In6PNAs4 (Pmm2)

This crystal was built from In3NAs2 (Imm2; itself made from InAs by substitution) by making a 1 + 1 superlattice of N and P (001) planes (on the ordered crystal's own axes).

Method
Structure relaxed by PBEsol in the program VASP. Relaxed separately: the machine-learned potential SevenNet-l3i5 and LDA (GPAW).

Computing times, on virtual CPUs of a shared server
Method | k-points | One run
PBEsol (VASP) | 7×5×2 | not given
LDA (GPAW) | 7×5×2 | 3 min on 8 CPUs
r2SCAN (GPAW) | 7×5×2 | 12 min on 8 CPUs
HSE06 (VASP) | 4×3×1 | not given
SevenNet-l3i5 | n/a | under 1 s on 1 CPU
One run is the wall time to compute the 12-atom cell from scratch, at fixed geometry with those k-points, plus any analysis of its bands, orbitals and charges, which differs between methods.

The formation energy's elemental references include orthorhombic P.

Structure
The crystal is orthorhombic (Pmm2). Its primitive cell in POSCAR format:
In6PNAs4
1.0
0 4.1416 0
0 0 5.813
12.5565 0 0
P N As In
1 1 4 6
Direct
0 0.0074 0
0.5 0.4941 0.5
0.5 0.4988 0.8229
0 0.9939 0.3475
0.5 0.4988 0.1771
0 0.9939 0.6525
0.5 0.2567 0
0 0.6795 0.5
0.5 0.2689 0.3606
0 0.7694 0.8325
0.5 0.2689 0.6394
0 0.7694 0.1675

Properties
Method | Formation energy (eV/atom) | Volume per atom (Å³) | Bulk modulus (GPa)
PBEsol | −0.098 | 25.19 | 64
SevenNet-l3i5 | −0.122 | 26.26 | 52
LDA | −0.136 | 24.34 | n/a

It has no band gap in PBEsol.

Stability
At 0 K, PBEsol finds no imaginary vibration at the zone centre.